Relaxed structures: Mg3LiAg2

In Mg3LiAg2, every Ag atom was replaced by Cu or Hg. Each began in the structure of Mg3LiAg2, and the atoms and the lattice relaxed within its symmetry.

Mg3LiAg2 (P4/mmm), relaxed in OFR2 (VASP):
{"group": "P4/mmm", "cell": {"a": 3.342, "c": 9.672}, "sites": [["Ag", "2h", 0.5, 0.5, 0.164], ["Li", "1d", 0.5, 0.5, 0.5], ["Mg", "1a", 0, 0, 0], ["Mg", "2g", 0, 0, 0.3251]]}

Mg3LiAg2 (P4/mmm), relaxed in WC (SIESTA):
{"group": "P4/mmm", "cell": {"a": 3.346, "c": 9.814}, "sites": [["Ag", "2h", 0.5, 0.5, 0.1649], ["Li", "1d", 0.5, 0.5, 0.5], ["Mg", "1a", 0, 0, 0], ["Mg", "2g", 0, 0, 0.3257]]}

Mg3LiCu2 (P4/mmm), relaxed in PBEsol (Quantum ESPRESSO):
{"group": "P4/mmm", "cell": {"a": 3.148, "c": 9.93}, "sites": [["Cu", "2h", 0.5, 0.5, 0.1537], ["Li", "1d", 0.5, 0.5, 0.5], ["Mg", "1a", 0, 0, 0], ["Mg", "2g", 0, 0, 0.3075]]}

Mg3LiCu2 (P4/mmm), relaxed in OFR2 (VASP):
{"group": "P4/mmm", "cell": {"a": 3.117, "c": 10.118}, "sites": [["Cu", "2h", 0.5, 0.5, 0.1527], ["Li", "1d", 0.5, 0.5, 0.5], ["Mg", "1a", 0, 0, 0], ["Mg", "2g", 0, 0, 0.3044]]}

Mg3LiCu2 (P4/mmm), relaxed in WC (SIESTA):
{"group": "P4/mmm", "cell": {"a": 3.15, "c": 10.031}, "sites": [["Cu", "2h", 0.5, 0.5, 0.1532], ["Li", "1d", 0.5, 0.5, 0.5], ["Mg", "1a", 0, 0, 0], ["Mg", "2g", 0, 0, 0.3068]]}

Mg3LiHg2 (P4/mmm), relaxed in PBEsol (Quantum ESPRESSO):
{"group": "P4/mmm", "cell": {"a": 3.524, "c": 9.612}, "sites": [["Hg", "2h", 0.5, 0.5, 0.1746], ["Li", "1d", 0.5, 0.5, 0.5], ["Mg", "1a", 0, 0, 0], ["Mg", "2g", 0, 0, 0.3323]]}

Mg3LiHg2 (P4/mmm), relaxed in OFR2 (VASP):
{"group": "P4/mmm", "cell": {"a": 3.503, "c": 9.597}, "sites": [["Hg", "2h", 0.5, 0.5, 0.175], ["Li", "1d", 0.5, 0.5, 0.5], ["Mg", "1a", 0, 0, 0], ["Mg", "2g", 0, 0, 0.3322]]}

Mg3LiHg2 (P4/mmm), relaxed in WC (SIESTA):
{"group": "P4/mmm", "cell": {"a": 3.453, "c": 9.615}, "sites": [["Hg", "2h", 0.5, 0.5, 0.1724], ["Li", "1d", 0.5, 0.5, 0.5], ["Mg", "1a", 0, 0, 0], ["Mg", "2g", 0, 0, 0.3317]]}

Mg3LiCu2 (P4/mmm), held on the lattice of Mg3LiAg2, relaxed in r2SCAN (VASP):
{"group": "P4/mmm", "cell": {"a": 3.366, "c": 9.732}, "sites": [["Cu", "2h", 0.5, 0.5, 0.1512], ["Li", "1d", 0.5, 0.5, 0.5], ["Mg", "1a", 0, 0, 0], ["Mg", "2g", 0, 0, 0.3059]]}

Mg3LiCu2 (P4/mmm), held on the lattice of Mg3LiAg2, relaxed in PBEsol (Quantum ESPRESSO):
{"group": "P4/mmm", "cell": {"a": 3.353, "c": 9.688}, "sites": [["Cu", "2h", 0.5, 0.5, 0.1502], ["Li", "1d", 0.5, 0.5, 0.5], ["Mg", "1a", 0, 0, 0], ["Mg", "2g", 0, 0, 0.3061]]}

Mg3LiCu2 (P4/mmm), held on the lattice of Mg3LiAg2, relaxed in OFR2 (VASP):
{"group": "P4/mmm", "cell": {"a": 3.342, "c": 9.672}, "sites": [["Cu", "2h", 0.5, 0.5, 0.1516], ["Li", "1d", 0.5, 0.5, 0.5], ["Mg", "1a", 0, 0, 0], ["Mg", "2g", 0, 0, 0.3058]]}

Mg3LiCu2 (P4/mmm), held on the lattice of Mg3LiAg2, relaxed in WC (SIESTA):
{"group": "P4/mmm", "cell": {"a": 3.346, "c": 9.816}, "sites": [["Cu", "2h", 0.5, 0.5, 0.1507], ["Li", "1d", 0.5, 0.5, 0.5], ["Mg", "1a", 0, 0, 0], ["Mg", "2g", 0, 0, 0.3056]]}
